Relaxed structures: B6N5P

In B6N5P, every P atom was replaced by As or Sb. Each began in the structure of B6N5P, and the atoms and the lattice relaxed within its symmetry.

B6N5P (Pmm2), relaxed in MS0 (VASP):
{"group": "Pmm2", "cell": {"a": 2.666, "b": 8.075, "c": 3.762}, "sites": [["B", "1a", 0, 0, 0.9947], ["B", "1d", 0.5, 0.5, 0.5701], ["B", "2g", 0, 0.3054, 0.9836], ["B", "2h", 0.5, 0.1586, 0.4903], ["N", "1c", 0.5, 0, 0.7434], ["N", "2g", 0, 0.1551, 0.2439], ["N", "2h", 0.5, 0.3141, 0.7507], ["P", "1b", 0, 0.5, 0.2547]]}

B6N5As (Pmm2), relaxed in PBEsol (VASP):
{"group": "Pmm2", "cell": {"a": 2.64, "b": 8.341, "c": 3.773}, "sites": [["As", "1b", 0, 0.5, 0.2401], ["B", "1a", 0, 0, 0.9913], ["B", "1d", 0.5, 0.5, 0.6122], ["B", "2g", 0, 0.2922, 0.9783], ["B", "2h", 0.5, 0.1543, 0.487], ["N", "1c", 0.5, 0, 0.7413], ["N", "2g", 0, 0.1504, 0.2427], ["N", "2h", 0.5, 0.3042, 0.7496]]}

B6N5As (Pmm2), relaxed in MS0 (VASP):
{"group": "Pmm2", "cell": {"a": 2.691, "b": 8.213, "c": 3.794}, "sites": [["As", "1b", 0, 0.5, 0.2514], ["B", "1a", 0, 0, 0.9935], ["B", "1d", 0.5, 0.5, 0.5937], ["B", "2g", 0, 0.2972, 0.979], ["B", "2h", 0.5, 0.1563, 0.4879], ["N", "1c", 0.5, 0, 0.7412], ["N", "2g", 0, 0.1523, 0.242], ["N", "2h", 0.5, 0.3085, 0.7512]]}

B6N5Sb (Pmm2), unstable to distortion according to a learned potential, relaxed in PBEsol (VASP):
{"group": "Pmm2", "cell": {"a": 2.631, "b": 9.118, "c": 3.783}, "sites": [["B", "1a", 0, 0, 0.9878], ["B", "1d", 0.5, 0.5, 0.6867], ["B", "2g", 0, 0.264, 0.9656], ["B", "2h", 0.5, 0.1417, 0.4853], ["N", "1c", 0.5, 0, 0.7389], ["N", "2g", 0, 0.139, 0.2422], ["N", "2h", 0.5, 0.2739, 0.7496], ["Sb", "1b", 0, 0.5, 0.2013]]}

B6N5Sb (Pmm2), unstable to distortion according to a learned potential, relaxed in MS0 (VASP):
{"group": "Pmm2", "cell": {"a": 2.628, "b": 9.227, "c": 3.776}, "sites": [["B", "1a", 0, 0, 0.9885], ["B", "1d", 0.5, 0.5, 0.6841], ["B", "2g", 0, 0.2613, 0.9652], ["B", "2h", 0.5, 0.1402, 0.4868], ["N", "1c", 0.5, 0, 0.7394], ["N", "2g", 0, 0.1381, 0.2433], ["N", "2h", 0.5, 0.2702, 0.751], ["Sb", "1b", 0, 0.5, 0.1953]]}
